Relaxed structures from a DFT study of Ge on Ga's site in Ga2O3 (C2/m)

They can include metastable forms and reference structures, such as a clean host or a free molecule. Learned potentials proposed many of the starting structures, and made any amorphous part.

A periodic cell (Ga31GeO48, charge +1), relaxed in r2SCAN:
80
Lattice="7.5168 1.5199 -5.6385 -6.1282 7.5993 -0.0024 4.7396 7.5993 5.6432" pbc="T T T"
O 3.43 6.08 -5.293
Ga 5.289 3.039 -4.601
Ga 5.319 6.081 -4.595
O 7.264 2.998 -4.253
O 1.137 7.654 -4.261
Ga 8.243 4.581 -3.967
Ga 2.113 6.07 -3.98
Ge 2.088 9.126 -3.98
O 4.972 1.523 -3.432
O 4.98 4.553 -3.439
O 4.945 7.6 -3.434
O 2.538 9.12 -2.27
O 2.571 3.051 -2.218
O 2.564 6.086 -2.208
O 8.706 7.6 -2.193
O 2.564 12.16 -2.198
Ga 5.429 4.556 -1.655
Ga -0.703 6.078 -1.653
Ga 5.437 7.594 -1.659
Ga 5.437 10.642 -1.664
Ga -0.714 9.115 -1.649
O 0.293 4.557 -1.374
O 6.427 6.075 -1.369
O 0.301 7.601 -1.39
O 6.428 9.119 -1.379
O 0.3 10.63 -1.389
O 6.43 12.163 -1.381
Ga 2.197 1.544 -1.065
Ga 2.203 4.561 -1.048
Ga 8.332 6.089 -1.033
Ga 2.193 7.578 -1.026
Ga 8.331 9.123 -1.046
Ga 2.194 10.662 -1.025
O 4.089 4.554 -0.355
O -2.054 6.097 -0.351
O 4.081 7.608 -0.37
O -2.061 9.099 -0.35
O 4.084 10.636 -0.37
O 10.227 9.122 -0.343
O 4.1 13.693 -0.342
O 2.033 3.033 0.348
O 2.037 9.122 0.318
O 2.034 6.072 0.353
O -4.14 7.598 0.412
O 8.154 7.607 0.365
O 8.157 10.642 0.35
O 2.036 12.17 0.36
Ga 3.923 6.078 1.043
Ga 3.928 9.122 1.036
Ga -2.205 10.635 1.045
Ga 3.921 12.165 1.048
Ga 3.9 15.206 1.041
Ga -2.179 7.596 1.06
O -0.291 4.557 1.372
O 5.826 6.084 1.384
O -0.278 7.6 1.364
O 5.828 9.123 1.379
O -0.294 10.633 1.357
O 5.83 12.177 1.364
Ga 0.711 6.078 1.674
Ga 6.82 7.603 1.677
Ga 0.716 9.122 1.655
Ga 6.816 10.647 1.654
Ga 0.69 12.159 1.659
O 3.553 4.556 2.202
O 3.553 7.602 2.192
O -2.578 9.112 2.203
O 3.563 10.639 2.195
O 3.589 13.696 2.208
O 1.192 9.117 3.429
O 1.192 12.15 3.427
O 1.159 15.2 3.461
Ga 4.029 7.597 3.964
Ga 4.036 10.636 3.971
Ga -2.094 12.158 3.972
O 5.028 9.114 4.285
O -1.098 13.68 4.281
Ga 0.82 10.632 4.585
Ga 0.812 13.654 4.576
O 2.713 10.63 5.295

A periodic cell (Ga31GeO48, charge -1), relaxed in r2SCAN:
80
Lattice="7.5168 1.5199 -5.6385 -6.1282 7.5993 -0.0024 4.7396 7.5993 5.6432" pbc="T T T"
O 3.418 6.102 -5.31
Ga 5.143 3.06 -4.576
Ga 5.331 6.06 -4.61
O 6.949 3.08 -4.304
O 1.212 7.832 -4.208
Ga 8.26 4.402 -3.959
Ga 2.129 6.223 -3.965
Ge 2.258 9.431 -3.907
O 4.96 7.587 -3.453
O 4.85 1.504 -3.429
O 4.816 4.607 -3.419
O 2.574 3.044 -2.226
O 2.552 6.101 -2.181
O 8.697 7.579 -2.219
O 2.59 12.171 -2.153
O 2.583 9.07 -2.061
Ga 5.43 4.565 -1.69
Ga -0.658 6.081 -1.671
Ga 5.391 7.583 -1.667
Ga -0.684 9.126 -1.7
Ga 5.429 10.623 -1.664
O 0.32 4.556 -1.366
O 6.422 6.08 -1.383
O 0.299 7.614 -1.357
O 6.408 9.091 -1.374
O 0.316 10.649 -1.403
O 6.41 12.158 -1.385
Ga 2.245 1.506 -1.082
Ga 2.231 4.556 -1.053
Ga 8.32 9.092 -1.071
Ga 8.337 6.089 -1.031
Ga 2.193 7.575 -0.972
Ga 2.224 10.648 -0.991
O 4.116 4.568 -0.359
O -1.981 6.035 -0.37
O -2.003 9.128 -0.378
O 10.182 9.105 -0.376
O 4.108 7.588 -0.308
O 4.125 10.66 -0.322
O 4.124 13.72 -0.332
O -4.006 7.53 0.229
O 2.07 3.05 0.318
O 8.165 7.595 0.329
O 8.098 10.645 0.332
O 2.042 6.068 0.372
O 2.043 9.138 0.427
O 2.06 12.177 0.384
Ga -2.171 7.573 1
Ga -2.196 10.638 1.023
Ga 3.99 15.261 1.037
Ga 3.935 6.088 1.062
Ga 3.924 9.131 1.085
Ga 3.954 12.197 1.061
O -0.287 10.642 1.346
O -0.275 4.456 1.394
O 5.841 6.095 1.37
O -0.274 7.546 1.36
O 5.831 9.151 1.38
O 5.861 12.27 1.384
Ga 6.843 7.629 1.63
Ga 0.692 12.166 1.645
Ga 0.687 5.995 1.658
Ga 0.665 9.097 1.677
Ga 6.782 10.705 1.667
O 3.578 4.557 2.195
O 3.586 7.606 2.236
O -2.457 9.099 2.18
O 3.627 10.674 2.232
O 3.639 13.737 2.196
O 1.138 9.116 3.444
O 1.169 12.161 3.411
O 1.194 15.19 3.387
Ga 4.051 7.602 4.016
Ga 4.044 10.641 4.026
Ga -2.101 12.158 3.967
O 5.054 9.121 4.294
O -1.095 13.668 4.262
Ga 0.79 10.659 4.579
Ga 0.835 13.671 4.56
O 2.649 10.666 5.257

A periodic cell (Ga31GeO48, charge +1), relaxed in r2SCAN:
80
Lattice="7.5168 1.5199 -5.6385 -6.1282 7.5993 -0.0024 4.7396 7.5993 5.6432" pbc="T T T"
O 3.437 6.097 -5.287
Ga 5.306 3.04 -4.597
Ga 5.314 6.061 -4.602
O 7.218 3.042 -4.273
O 1.09 7.602 -4.272
Ga 8.212 4.563 -3.979
Ga 2.084 6.08 -3.986
Ga 2.071 9.122 -3.965
O 5.003 7.661 -3.463
O 4.938 1.517 -3.436
O 4.946 4.566 -3.436
O 2.583 3.039 -2.199
O 2.581 6.084 -2.214
O 8.683 7.604 -2.211
O 2.579 9.12 -2.205
O 2.574 12.15 -2.212
Ga 5.421 4.551 -1.662
Ga -0.682 6.076 -1.676
Ga -0.692 9.105 -1.678
Ga 5.438 7.6 -1.644
Ga 5.433 10.628 -1.643
O 0.297 4.553 -1.362
O 6.421 6.073 -1.397
O 0.303 7.594 -1.367
O 6.433 9.115 -1.382
O 0.285 10.628 -1.37
O 6.42 12.155 -1.391
Ga 2.192 1.529 -1.058
Ga 2.209 4.566 -1.049
Ga 8.331 6.076 -1.048
Ga 2.213 7.598 -1.049
Ga 8.336 9.118 -1.036
Ga 2.198 10.636 -1.044
O 4.089 4.553 -0.35
O 4.094 7.596 -0.354
O 4.088 10.633 -0.355
O 4.086 13.678 -0.352
O -2.025 6.139 -0.332
O -2.026 9.054 -0.328
O 10.215 9.12 -0.349
O 2.031 12.155 0.347
O 2.05 3.021 0.36
O 2.031 6.082 0.353
O -4.038 7.596 0.401
O 8.158 7.594 0.354
O 2.028 9.109 0.354
O 8.161 10.646 0.353
Ge -2.199 7.596 1.027
Ga -2.204 10.655 1.044
Ga 3.919 12.156 1.045
Ga 3.915 15.195 1.041
Ga 3.923 6.08 1.053
Ga 3.923 9.118 1.052
O -0.303 4.564 1.362
O 5.831 6.08 1.38
O -0.344 7.599 1.351
O 5.833 9.122 1.381
O -0.305 10.641 1.372
O 5.831 12.159 1.375
Ga 0.7 6.075 1.658
Ga 6.829 7.601 1.67
Ga 0.696 9.127 1.655
Ga 6.831 10.641 1.668
Ga 0.703 12.162 1.66
O 3.553 4.554 2.21
O 3.556 7.597 2.205
O -2.514 9.051 2.177
O 3.559 10.637 2.205
O 3.552 13.677 2.208
O 1.165 9.11 3.426
O 1.189 12.158 3.438
O 1.167 15.199 3.452
Ga 4.027 7.596 3.978
Ga 4.04 10.632 3.975
Ga -2.095 12.159 3.982
O 5.033 9.11 4.285
O -1.097 13.68 4.279
Ga 0.813 10.632 4.588
Ga 0.803 13.667 4.579
O 2.701 10.644 5.281

A periodic cell (Ga31GeO48, charge -1), relaxed in r2SCAN:
80
Lattice="7.5168 1.5199 -5.6385 -6.1282 7.5993 -0.0024 4.7396 7.5993 5.6432" pbc="T T T"
O 3.416 6.046 -5.296
Ga 5.327 3.021 -4.601
Ga 5.335 6.044 -4.597
O 7.232 3.049 -4.251
O 1.097 7.585 -4.255
Ga 8.252 4.555 -3.965
Ga 2.112 6.074 -3.977
Ga 2.089 9.115 -3.992
O 4.971 1.508 -3.446
O 4.959 4.517 -3.437
O 4.828 7.399 -3.345
O 2.543 3.049 -2.227
O 2.523 6.076 -2.196
O 8.746 7.581 -2.162
O 2.576 9.107 -2.217
O 2.556 12.169 -2.186
Ga 5.453 4.555 -1.672
Ga -0.697 6.068 -1.666
Ga -0.7 9.141 -1.671
Ga 5.432 7.564 -1.639
Ga 5.432 10.664 -1.649
O 0.306 4.552 -1.38
O 0.275 7.606 -1.356
O 6.423 9.115 -1.438
O 0.332 10.641 -1.381
O 6.447 12.164 -1.357
O 6.452 6.066 -1.333
Ga 2.211 1.524 -1.052
Ga 2.212 4.556 -1.054
Ga 2.233 10.636 -1.057
Ga 8.348 6.071 -1.02
Ga 2.196 7.596 -1.044
Ga 8.344 9.121 -1.049
O 4.118 4.587 -0.366
O -2.05 5.905 -0.421
O -2.053 9.288 -0.429
O 4.098 7.609 -0.339
O 10.244 9.11 -0.345
O 4.111 10.643 -0.334
O 4.112 13.665 -0.347
O -4.223 7.597 0.247
O 2.021 3.072 0.332
O 2.067 6.068 0.338
O 2.07 9.143 0.331
O 8.176 7.604 0.352
O 8.164 10.618 0.35
O 2.048 12.157 0.367
Ga 3.945 6.097 1.03
Ga 3.942 9.125 1.044
Ga -2.198 10.667 1.022
Ga 3.941 15.191 1.039
Ge -2.177 7.594 1.14
Ga 3.931 12.16 1.056
O 5.85 9.108 1.349
O -0.269 4.565 1.413
O 5.848 6.091 1.378
O -0.108 7.595 1.439
O -0.281 10.622 1.383
O 5.835 12.159 1.372
Ga 0.797 6.048 1.695
Ga 6.861 7.6 1.672
Ga 0.792 9.143 1.685
Ga 6.828 10.64 1.652
Ga 0.698 12.156 1.657
O 3.571 4.595 2.187
O 3.563 7.61 2.202
O 3.565 10.639 2.208
O 3.571 13.681 2.2
O -2.706 9.319 2.29
O 1.158 12.143 3.423
O 1.221 15.196 3.429
O 1.223 9.138 3.468
Ga 4.053 7.593 3.977
Ga 4.04 10.642 3.984
Ga -2.089 12.144 3.959
O 5.041 9.123 4.223
O -1.092 13.662 4.23
Ga 0.828 10.647 4.611
Ga 0.822 13.67 4.593
O 2.722 10.607 5.304

A periodic cell (Ga63GeO96, charge +1), relaxed in r2SCAN:
160
Lattice="0 -12.1589 0 10.8679 0 5.6456 -2.7772 -6.0795 11.2817" pbc="T T T"
O -0.25 -10.683 1.398
O -0.289 -7.61 1.376
O -0.29 -4.548 1.376
O -0.25 -1.475 1.398
Ge 0.704 -12.158 1.675
Ga 0.734 -9.101 1.674
Ga 0.699 -6.078 1.662
Ga 0.735 -3.058 1.673
O 3.555 -10.644 2.21
O 3.552 -7.606 2.207
O 3.553 -4.557 2.207
O 3.555 -1.517 2.21
O 1.171 -12.158 3.383
O 1.174 -9.124 3.444
O 1.172 -6.079 3.436
O 1.175 -3.034 3.444
Ga 4.042 -10.639 3.984
Ga 4.035 -7.602 3.982
Ga 4.036 -4.565 3.982
Ga 4.043 -1.527 3.984
O 5.034 -12.162 4.264
O 5.036 -9.12 4.269
O 5.036 -6.083 4.268
O 5.037 -3.045 4.269
Ga 0.806 -13.703 4.624
Ga 6.938 -12.159 4.596
Ga 0.805 -10.612 4.625
Ga 6.945 -9.118 4.599
Ga 0.813 -7.591 4.602
Ga 6.947 -6.081 4.598
Ga 0.815 -4.567 4.602
Ga 6.946 -3.043 4.599
O 2.69 -13.672 5.275
O 8.841 -12.161 5.306
O 2.689 -10.644 5.275
O 8.843 -9.138 5.305
O 2.697 -7.599 5.291
O 8.836 -6.081 5.298
O 2.699 -4.559 5.291
O 8.843 -3.024 5.305
O 0.637 -12.158 5.964
O 6.765 -10.643 6.001
O 0.64 -9.115 5.997
O 6.781 -7.604 6.001
O 0.643 -6.079 6.002
O 6.782 -4.556 6.001
O 0.641 -3.042 5.997
O 6.766 -1.516 6
Ga 2.529 -12.158 6.685
Ga 8.633 -10.645 6.685
Ga 2.529 -9.113 6.694
Ga 8.665 -7.601 6.693
Ga 2.532 -6.079 6.695
Ga 8.665 -4.559 6.693
Ga 2.53 -3.044 6.694
Ga 8.633 -1.517 6.686
O -1.687 -13.673 7.003
O 4.433 -12.155 7.012
O -1.688 -10.636 7.003
O 4.435 -9.114 7.016
O -1.686 -7.592 7.031
O 4.441 -6.076 7.019
O -1.686 -4.559 7.031
O 4.436 -3.037 7.016
Ga -0.697 -15.192 7.301
Ga 5.426 -13.674 7.309
Ga -0.693 -12.154 7.296
Ga 5.425 -10.635 7.309
Ga -0.698 -9.116 7.302
Ga 5.438 -7.595 7.305
Ga -0.686 -6.074 7.316
Ga 5.439 -4.555 7.305
O 2.164 -13.676 7.84
O 8.331 -12.16 7.849
O 2.164 -10.64 7.84
O 8.335 -9.136 7.847
O 8.314 -6.08 7.85
O 8.334 -3.025 7.848
O 2.161 -7.597 7.854
O 2.162 -4.561 7.853
O -0.21 -15.19 9.072
O 5.917 -13.676 9.078
O -0.209 -12.159 9.067
O 5.916 -10.639 9.078
O -0.21 -9.128 9.072
O 5.92 -7.6 9.077
O -0.236 -6.079 9.11
O 5.92 -4.556 9.078
Ga 2.643 -13.683 9.616
Ga 8.766 -12.161 9.636
Ga 2.644 -10.641 9.617
Ga 8.779 -9.123 9.63
Ga 2.647 -7.598 9.626
Ga 8.78 -6.082 9.626
Ga 2.646 -4.566 9.625
Ga 8.78 -3.041 9.63
O 3.64 -15.202 9.91
O 9.785 -13.674 9.895
O 3.64 -12.162 9.903
O 9.785 -10.647 9.895
O 3.64 -9.12 9.91
O 9.776 -7.604 9.914
O 3.646 -6.082 9.916
O 9.777 -4.56 9.914
Ga -0.572 -16.692 10.219
Ga 5.554 -15.197 10.238
Ga -0.571 -13.671 10.231
Ga 5.547 -12.157 10.239
Ga -0.57 -10.648 10.231
Ga 5.553 -9.118 10.238
Ga -0.572 -7.626 10.22
Ga 5.56 -6.079 10.236
O 1.297 -16.741 10.936
O 7.446 -15.195 10.932
O 1.31 -13.684 10.93
O 7.437 -12.158 10.934
O 1.311 -10.636 10.93
O 7.446 -9.121 10.933
O 1.297 -7.578 10.936
O 7.447 -6.079 10.934
O -0.742 -15.208 11.631
O 5.381 -13.678 11.638
O -0.745 -12.16 11.632
O 5.381 -10.637 11.638
O -0.741 -9.112 11.632
O 5.392 -7.6 11.636
O 5.392 -4.557 11.636
O -0.787 -6.08 11.712
Ga 1.151 -15.201 12.33
Ga 7.265 -13.678 12.333
Ga 1.142 -12.16 12.332
Ga 7.265 -10.637 12.334
Ga 1.151 -9.12 12.331
Ga 7.275 -7.598 12.328
Ga 7.275 -4.558 12.328
Ga 1.182 -6.08 12.351
O 3.054 -15.203 12.664
O 3.049 -12.156 12.663
O 3.055 -9.11 12.664
O 3.074 -6.077 12.671
Ga 4.049 -13.676 12.949
Ga 4.049 -10.636 12.949
Ga 4.072 -16.711 12.954
Ga 4.072 -7.6 12.954
O 6.916 -15.2 13.492
O 6.912 -12.158 13.492
O 6.916 -9.115 13.493
O 6.913 -6.078 13.492
O 4.538 -16.719 14.73
O 4.533 -13.682 14.723
O 4.533 -10.637 14.723
O 4.538 -7.599 14.73
Ga 7.389 -15.203 15.264
Ga 7.389 -12.163 15.264
Ga 7.39 -9.124 15.264
Ga 7.387 -6.084 15.258
O 8.385 -16.724 15.579
O 8.388 -13.683 15.553
O 8.388 -10.642 15.553
O 8.386 -7.602 15.579

A periodic cell (Ga31GeO48, charge +1), relaxed in HSE06:
80
Lattice="7.5168 1.5199 -5.6385 -6.1282 7.5993 -0.0024 4.7396 7.5993 5.6432" pbc="T T T"
O 3.43 6.082 -5.286
Ga 5.286 3.036 -4.606
Ga 5.324 6.078 -4.597
O 1.148 7.661 -4.251
O 7.278 2.984 -4.246
Ga 8.243 4.577 -3.967
Ga 2.113 6.069 -3.977
Ge 2.085 9.121 -3.97
O 4.99 1.524 -3.437
O 5 4.548 -3.445
O 4.971 7.599 -3.439
O 2.533 9.121 -2.278
O 2.548 3.052 -2.216
O 2.545 6.087 -2.206
O 8.682 7.598 -2.193
O 2.544 12.159 -2.197
Ga 5.431 4.558 -1.661
Ga -0.701 6.085 -1.657
Ga 5.435 7.598 -1.662
Ga -0.71 9.118 -1.653
Ga 5.435 10.642 -1.666
O 0.284 4.562 -1.376
O 6.418 6.078 -1.37
O 0.297 7.605 -1.385
O 6.419 9.12 -1.38
O 0.295 10.633 -1.386
O 6.421 12.162 -1.381
Ga 2.193 1.547 -1.068
Ga 2.198 4.562 -1.048
Ga 8.325 6.088 -1.034
Ga 2.192 7.577 -1.023
Ga 8.323 9.121 -1.048
Ga 2.192 10.666 -1.022
O 4.09 4.555 -0.364
O -2.054 6.1 -0.359
O 4.08 7.608 -0.377
O -2.06 9.097 -0.36
O 4.083 10.637 -0.376
O 10.225 9.121 -0.348
O 4.097 13.697 -0.348
O 2.036 9.123 0.32
O 2.033 3.031 0.354
O 2.037 6.073 0.359
O -4.151 7.598 0.442
O 8.15 7.606 0.371
O 8.154 10.64 0.356
O 2.038 12.17 0.365
Ga 3.927 6.075 1.044
Ga 3.931 9.122 1.034
Ga -2.199 10.637 1.044
Ga 3.926 12.169 1.049
Ga 3.895 15.208 1.039
Ga -2.169 7.598 1.06
O -0.282 4.554 1.372
O 5.832 6.08 1.385
O -0.269 7.598 1.366
O 5.834 9.121 1.38
O -0.287 10.632 1.359
O 5.839 12.176 1.366
Ga 0.71 6.076 1.673
Ga 6.816 7.6 1.679
Ga 0.714 9.121 1.656
Ga 6.814 10.644 1.655
Ga 0.69 12.157 1.66
O 3.575 4.555 2.202
O 3.574 7.602 2.192
O -2.553 9.113 2.198
O 3.584 10.641 2.193
O 3.609 13.701 2.203
O 1.171 9.116 3.43
O 1.171 12.149 3.429
O 1.135 15.199 3.466
Ga 4.034 7.599 3.964
Ga 4.037 10.64 3.969
Ga -2.092 12.159 3.974
O 5.023 9.118 4.284
O -1.103 13.68 4.282
Ga 0.814 10.63 4.586
Ga 0.809 13.651 4.574
O 2.711 10.628 5.288

A periodic cell (Ga31GeO48, net moment 1 μB), relaxed in HSE06:
80
Lattice="7.5168 1.5199 -5.6385 -6.1282 7.5993 -0.0024 4.7396 7.5993 5.6432" pbc="T T T"
O 3.428 6.082 -5.29
Ga 5.284 3.036 -4.605
Ga 5.322 6.078 -4.597
O 7.268 2.986 -4.245
O 1.139 7.659 -4.25
Ga 8.243 4.573 -3.968
Ga 2.113 6.072 -3.977
Ge 2.093 9.122 -3.969
O 4.98 1.523 -3.437
O 4.991 4.551 -3.444
O 4.969 7.599 -3.439
O 2.535 9.121 -2.265
O 2.551 3.051 -2.217
O 2.549 6.086 -2.204
O 8.683 7.599 -2.195
O 2.549 12.16 -2.197
Ga 5.428 4.558 -1.662
Ga -0.701 6.084 -1.658
Ga 5.432 7.597 -1.662
Ga -0.71 9.119 -1.655
Ga 5.432 10.642 -1.665
O 0.288 4.562 -1.378
O 6.42 6.078 -1.371
O 0.298 7.605 -1.385
O 6.42 9.12 -1.38
O 0.297 10.635 -1.387
O 6.422 12.162 -1.383
Ga 2.198 1.544 -1.069
Ga 2.201 4.561 -1.048
Ga 8.327 6.088 -1.036
Ga 2.194 7.578 -1.022
Ga 8.325 9.121 -1.049
Ga 2.195 10.665 -1.022
O 4.093 4.556 -0.359
O -2.049 6.096 -0.357
O 4.085 7.607 -0.37
O -2.054 9.1 -0.357
O 4.087 10.638 -0.37
O 10.224 9.121 -0.349
O 4.097 13.694 -0.347
O 2.035 9.123 0.325
O 2.034 3.032 0.35
O 2.036 6.074 0.358
O -4.144 7.598 0.423
O 8.15 7.605 0.365
O 8.152 10.64 0.353
O 2.036 12.169 0.362
Ga 3.925 6.076 1.045
Ga 3.929 9.122 1.037
Ga -2.201 10.637 1.044
Ga 3.925 12.168 1.05
Ga 3.895 15.208 1.039
Ga -2.173 7.598 1.056
O -0.284 4.553 1.374
O 5.83 6.079 1.386
O -0.272 7.598 1.369
O 5.832 9.121 1.38
O -0.289 10.633 1.362
O 5.837 12.176 1.368
Ga 0.709 6.075 1.671
Ga 6.819 7.601 1.675
Ga 0.714 9.121 1.658
Ga 6.816 10.645 1.655
Ga 0.693 12.157 1.659
O 3.572 4.555 2.202
O 3.573 7.602 2.194
O -2.555 9.114 2.199
O 3.582 10.641 2.195
O 3.602 13.698 2.203
O 1.171 9.117 3.432
O 1.173 12.149 3.429
O 1.142 15.199 3.459
Ga 4.033 7.599 3.967
Ga 4.036 10.641 3.972
Ga -2.094 12.159 3.974
O 5.025 9.119 4.282
O -1.101 13.679 4.279
Ga 0.815 10.632 4.587
Ga 0.813 13.654 4.573
O 2.711 10.629 5.29

A periodic cell (Ga31GeO48, charge -1), relaxed in HSE06:
80
Lattice="7.5168 1.5199 -5.6385 -6.1282 7.5993 -0.0024 4.7396 7.5993 5.6432" pbc="T T T"
O 3.421 6.099 -5.299
Ga 5.159 3.068 -4.554
Ga 5.333 6.066 -4.612
O 6.964 3.091 -4.302
O 1.228 7.823 -4.213
Ga 8.237 4.421 -3.967
Ga 2.122 6.213 -3.967
Ge 2.259 9.416 -3.887
O 4.895 1.503 -3.424
O 4.847 4.617 -3.412
O 4.981 7.598 -3.45
O 2.545 3.035 -2.224
O 2.524 6.087 -2.179
O 8.668 7.586 -2.223
O 2.546 12.165 -2.164
O 2.49 9.067 -2.024
Ga 5.423 4.573 -1.677
Ga -0.659 6.071 -1.675
Ga 5.406 7.592 -1.664
Ga -0.667 9.126 -1.687
Ga 5.434 10.632 -1.665
O 0.314 4.548 -1.369
O 6.414 6.084 -1.375
O 6.407 9.103 -1.369
O 0.294 10.66 -1.382
O 6.413 12.158 -1.375
O 0.282 7.6 -1.343
Ga 2.248 1.488 -1.091
Ga 8.322 9.094 -1.066
Ga 2.218 4.539 -1.048
Ga 8.334 6.091 -1.043
Ga 2.18 7.561 -0.965
Ga 2.209 10.649 -0.985
O 4.099 4.569 -0.362
O -1.971 6.022 -0.377
O -1.999 9.142 -0.388
O 10.184 9.09 -0.379
O 4.123 13.714 -0.35
O 4.106 7.586 -0.321
O 4.115 10.662 -0.34
O -3.969 7.522 0.175
O 2.061 3.044 0.334
O 8.167 7.594 0.327
O 2.041 6.075 0.383
O 8.119 10.646 0.359
O 2.065 12.176 0.388
O 2.047 9.141 0.463
Ga -2.177 7.579 0.992
Ga -2.196 10.636 1.021
Ga 3.996 15.261 1.036
Ga 3.939 6.087 1.061
Ga 3.922 9.131 1.086
Ga 3.965 12.195 1.053
O -0.273 4.476 1.387
O 5.845 6.087 1.355
O -0.278 7.563 1.366
O 5.834 9.151 1.361
O -0.282 10.644 1.357
O 5.871 12.258 1.374
Ga 6.829 7.623 1.609
Ga 0.695 12.166 1.643
Ga 0.675 6.014 1.653
Ga 0.665 9.104 1.689
Ga 6.783 10.696 1.666
O 3.599 4.555 2.198
O 3.61 7.603 2.236
O -2.447 9.106 2.182
O 3.642 10.676 2.228
O 3.67 13.731 2.187
O 1.148 12.162 3.41
O 1.189 15.194 3.351
O 1.124 9.117 3.456
Ga 4.054 7.597 4.018
Ga 4.05 10.635 4.02
Ga -2.081 12.161 3.968
O 5.047 9.115 4.287
O -1.093 13.671 4.255
Ga 0.798 10.662 4.59
Ga 0.842 13.679 4.552
O 2.654 10.674 5.246

A periodic cell (Ga31GeO48, charge +1), relaxed in DD-RSH-CAM:
80
Lattice="7.5168 1.5199 -5.6385 -6.1282 7.5993 -0.0024 4.7396 7.5993 5.6432" pbc="T T T"
O 3.437 6.083 -5.273
Ga 5.293 3.035 -4.614
Ga 5.332 6.076 -4.604
O 7.288 2.978 -4.252
O 1.158 7.665 -4.256
Ga 8.236 4.575 -3.971
Ga 2.107 6.069 -3.979
Ge 2.078 9.121 -3.972
O 5.042 4.546 -3.45
O 5.032 1.524 -3.442
O 5.014 7.598 -3.445
O 2.496 9.122 -2.282
O 2.505 3.052 -2.211
O 2.504 6.087 -2.202
O 8.639 7.597 -2.19
O 2.503 12.158 -2.196
Ga 5.437 4.557 -1.659
Ga -0.696 6.087 -1.655
Ga 5.439 7.598 -1.66
Ga -0.705 9.118 -1.651
Ga 5.438 10.642 -1.663
O 0.277 4.564 -1.368
O 6.41 6.078 -1.363
O 0.291 7.607 -1.375
O 6.411 9.121 -1.371
O 0.289 10.632 -1.377
O 6.413 12.161 -1.372
Ga 2.185 1.547 -1.06
Ga 2.19 4.562 -1.041
Ga 8.316 6.087 -1.028
Ga 2.186 7.578 -1.018
Ga 8.315 9.12 -1.042
Ga 2.186 10.666 -1.017
O 4.083 4.555 -0.375
O -2.061 6.101 -0.369
O 4.073 7.607 -0.387
O -2.067 9.097 -0.371
O 10.217 9.121 -0.359
O 4.075 10.637 -0.386
O 4.089 13.697 -0.358
O 2.042 9.123 0.328
O 2.041 3.03 0.365
O 2.045 6.075 0.368
O 8.158 7.605 0.382
O 8.162 10.639 0.366
O 2.046 12.168 0.374
O -4.15 7.598 0.462
Ga 3.935 6.075 1.038
Ga 3.938 9.121 1.027
Ga -2.191 10.638 1.037
Ga 3.935 12.17 1.042
Ga 3.902 15.209 1.031
Ga -2.161 7.598 1.053
O -0.274 4.554 1.364
O 5.84 6.08 1.377
O -0.262 7.598 1.358
O 5.84 9.12 1.371
O -0.279 10.633 1.352
O 5.847 12.175 1.358
Ga 0.705 6.076 1.668
Ga 6.811 7.6 1.677
Ga 0.709 9.121 1.653
Ga 6.81 10.643 1.652
Ga 0.687 12.157 1.656
O 3.617 4.555 2.199
O 3.616 7.602 2.19
O -2.511 9.114 2.194
O 3.626 10.641 2.189
O 3.651 13.702 2.198
O 1.129 9.117 3.434
O 1.128 12.149 3.434
O 1.093 15.199 3.471
Ga 4.04 7.6 3.969
Ga 4.042 10.642 3.972
Ga -2.088 12.158 3.978
O 5.016 9.12 4.292
O -1.11 13.679 4.291
Ga 0.806 10.631 4.593
Ga 0.801 13.652 4.582
O 2.703 10.627 5.277

A periodic cell (Ga31GeO48, charge -1), relaxed in DD-RSH-CAM:
80
Lattice="7.5168 1.5199 -5.6385 -6.1282 7.5993 -0.0024 4.7396 7.5993 5.6432" pbc="T T T"
O 3.436 6.062 -5.28
Ga 5.288 3.056 -4.574
Ga 5.332 6.079 -4.627
O 7.145 3.036 -4.191
O 1.113 7.688 -4.208
Ga 8.232 4.507 -3.968
Ga 2.11 6.153 -3.974
Ge 2.24 9.21 -3.813
O 5.011 7.602 -3.46
O 4.988 1.531 -3.424
O 4.946 4.594 -3.435
O 2.519 3.037 -2.224
O 2.485 6.089 -2.174
O 8.644 7.615 -2.221
O 2.516 12.17 -2.175
O 2.246 9.122 -1.955
Ga 5.409 4.606 -1.669
Ga -0.664 6.048 -1.688
Ga 5.406 7.616 -1.673
Ga -0.622 9.148 -1.668
Ga 5.423 10.645 -1.66
O 0.318 4.538 -1.365
O 6.41 6.113 -1.377
O 6.4 9.123 -1.367
O 6.41 12.156 -1.359
O 0.242 7.574 -1.311
O 0.256 10.716 -1.319
Ga 2.284 1.468 -1.154
Ga 8.34 6.102 -1.064
Ga 2.206 4.535 -1.04
Ga 8.333 9.118 -1.04
Ga 2.144 7.56 -0.945
Ga 2.15 10.693 -0.934
O 4.066 4.606 -0.376
O -1.975 5.951 -0.406
O 4.068 7.617 -0.362
O 10.22 9.108 -0.374
O -1.976 9.214 -0.4
O 4.081 10.664 -0.357
O 4.103 13.691 -0.38
O -3.85 7.574 0.025
O 8.186 7.608 0.316
O 2.057 3.066 0.376
O 2.03 6.103 0.407
O 8.169 10.631 0.383
O 2.05 12.184 0.39
O 2.04 9.151 0.52
Ga -2.221 7.61 1.002
Ga -2.198 10.644 1.011
Ga 3.971 12.179 1.037
Ga 3.924 6.087 1.057
Ga 3.913 9.132 1.083
Ga 3.964 15.234 1.051
O 5.836 6.077 1.316
O 5.831 9.149 1.328
O -0.276 4.518 1.384
O -0.314 7.594 1.372
O -0.295 10.656 1.384
O 5.875 12.21 1.366
Ga 6.802 7.614 1.543
Ga 0.651 6.065 1.657
Ga 0.639 9.121 1.712
Ga 6.808 10.666 1.65
Ga 0.682 12.168 1.653
O 3.631 4.565 2.2
O 3.662 7.599 2.23
O -2.468 9.128 2.188
O 3.672 10.671 2.222
O 3.65 13.685 2.181
O 1.198 15.185 3.255
O 1.13 12.143 3.419
O 1.095 9.125 3.474
Ga 4.088 7.591 4.018
Ga 4.074 10.622 4.007
Ga -2.065 12.163 3.975
O 5.066 9.11 4.281
O -1.068 13.666 4.26
Ga 0.884 13.698 4.499
Ga 0.799 10.653 4.625
O 2.7 10.612 5.266
